Relaxed structures: Sc2Zr2Ag

In Sc2Zr2Ag, every Sc atom was replaced by Mg, Y or Lu. Each began in the structure of Sc2Zr2Ag, and the atoms and the lattice relaxed within its symmetry.

Sc2Zr2Ag (I4/mmm), relaxed in r2SCAN (our DFT code):
{"group": "I4/mmm", "cell": {"a": 3.226, "c": 21.252}, "sites": [["Ag", "2a", 0, 0, 0], ["Sc", "4e", 0, 0, 0.4099], ["Zr", "4e", 0, 0, 0.197]]}

Sc2Zr2Ag (I4/mmm), relaxed in BEEF-vdW (VASP):
{"group": "I4/mmm", "cell": {"a": 3.228, "c": 21.468}, "sites": [["Ag", "2a", 0, 0, 0], ["Sc", "4e", 0, 0, 0.4058], ["Zr", "4e", 0, 0, 0.1972]]}

Sc2Zr2Ag (I4/mmm), relaxed in HSE03 (our DFT code):
{"group": "I4/mmm", "cell": {"a": 3.221, "c": 21.548}, "sites": [["Ag", "2a", 0, 0, 0], ["Sc", "4e", 0, 0, 0.4066], ["Zr", "4e", 0, 0, 0.1969]]}

Sc2Zr2Ag (I4/mmm), relaxed in HSE06 (our DFT code):
{"group": "I4/mmm", "cell": {"a": 3.219, "c": 21.579}, "sites": [["Ag", "2a", 0, 0, 0], ["Sc", "4e", 0, 0, 0.4062], ["Zr", "4e", 0, 0, 0.1967]]}

Mg2Zr2Ag (I4/mmm), relaxed in PBEsol (our DFT code):
{"group": "I4/mmm", "cell": {"a": 3.089, "c": 21.454}, "sites": [["Ag", "2a", 0, 0, 0], ["Mg", "4e", 0, 0, 0.415], ["Zr", "4e", 0, 0, 0.1981]]}

Mg2Zr2Ag (I4/mmm), relaxed in HSE03 (our DFT code):
{"group": "I4/mmm", "cell": {"a": 3.157, "c": 21.441}, "sites": [["Ag", "2a", 0, 0, 0], ["Mg", "4e", 0, 0, 0.4157], ["Zr", "4e", 0, 0, 0.1991]]}

Mg2Zr2Ag (I4/mmm), relaxed in HSE06 (our DFT code):
{"group": "I4/mmm", "cell": {"a": 3.157, "c": 21.424}, "sites": [["Ag", "2a", 0, 0, 0], ["Mg", "4e", 0, 0, 0.4158], ["Zr", "4e", 0, 0, 0.1992]]}

Y2Zr2Ag (I4/mmm), unstable to distortion according to a learned potential, relaxed in PBEsol (our DFT code):
{"group": "I4/mmm", "cell": {"a": 3.344, "c": 21.409}, "sites": [["Ag", "2a", 0, 0, 0], ["Y", "4e", 0, 0, 0.4067], ["Zr", "4e", 0, 0, 0.2025]]}

Y2Zr2Ag (I4/mmm), unstable to distortion according to a learned potential, relaxed in HSE03 (our DFT code):
{"group": "I4/mmm", "cell": {"a": 3.398, "c": 21.903}, "sites": [["Ag", "2a", 0, 0, 0], ["Y", "4e", 0, 0, 0.4068], ["Zr", "4e", 0, 0, 0.2029]]}

Y2Zr2Ag (I4/mmm), unstable to distortion according to a learned potential, relaxed in HSE06 (our DFT code):
{"group": "I4/mmm", "cell": {"a": 3.4, "c": 21.882}, "sites": [["Ag", "2a", 0, 0, 0], ["Y", "4e", 0, 0, 0.4069], ["Zr", "4e", 0, 0, 0.203]]}

Lu2Zr2Ag (I4/mmm), relaxed in PBEsol (our DFT code):
{"group": "I4/mmm", "cell": {"a": 3.274, "c": 21.241}, "sites": [["Ag", "2a", 0, 0, 0], ["Lu", "4e", 0, 0, 0.4074], ["Zr", "4e", 0, 0, 0.1997]]}

Lu2Zr2Ag (I4/mmm), relaxed in BEEF-vdW (VASP):
{"group": "I4/mmm", "cell": {"a": 3.335, "c": 21.774}, "sites": [["Ag", "2a", 0, 0, 0], ["Lu", "4e", 0, 0, 0.4051], ["Zr", "4e", 0, 0, 0.2001]]}

Lu2Zr2Ag (I4/mmm), relaxed in HSE03 (our DFT code):
{"group": "I4/mmm", "cell": {"a": 3.343, "c": 21.707}, "sites": [["Ag", "2a", 0, 0, 0], ["Lu", "4e", 0, 0, 0.4069], ["Zr", "4e", 0, 0, 0.2003]]}

Lu2Zr2Ag (I4/mmm), relaxed in HSE06 (our DFT code):
{"group": "I4/mmm", "cell": {"a": 3.345, "c": 21.687}, "sites": [["Ag", "2a", 0, 0, 0], ["Lu", "4e", 0, 0, 0.4069], ["Zr", "4e", 0, 0, 0.2004]]}

Lu2Zr2Ag (I4/mmm), held on the lattice of Sc2Zr2Ag, relaxed in r2SCAN (our DFT code):
{"group": "I4/mmm", "cell": {"a": 3.225, "c": 21.254}, "sites": [["Ag", "2a", 0, 0, 0], ["Lu", "4e", 0, 0, 0.4079], ["Zr", "4e", 0, 0, 0.1993]]}

Lu2Zr2Ag (I4/mmm), held on the lattice of Sc2Zr2Ag, relaxed in PBEsol (our DFT code):
{"group": "I4/mmm", "cell": {"a": 3.184, "c": 20.908}, "sites": [["Ag", "2a", 0, 0, 0], ["Lu", "4e", 0, 0, 0.407], ["Zr", "4e", 0, 0, 0.1995]]}

Lu2Zr2Ag (I4/mmm), held on the lattice of Sc2Zr2Ag, relaxed in HSE03 (our DFT code):
{"group": "I4/mmm", "cell": {"a": 3.221, "c": 21.553}, "sites": [["Ag", "2a", 0, 0, 0], ["Lu", "4e", 0, 0, 0.4065], ["Zr", "4e", 0, 0, 0.1997]]}

Lu2Zr2Ag (I4/mmm), held on the lattice of Sc2Zr2Ag, relaxed in HSE06 (our DFT code):
{"group": "I4/mmm", "cell": {"a": 3.219, "c": 21.585}, "sites": [["Ag", "2a", 0, 0, 0], ["Lu", "4e", 0, 0, 0.4064], ["Zr", "4e", 0, 0, 0.1997]]}
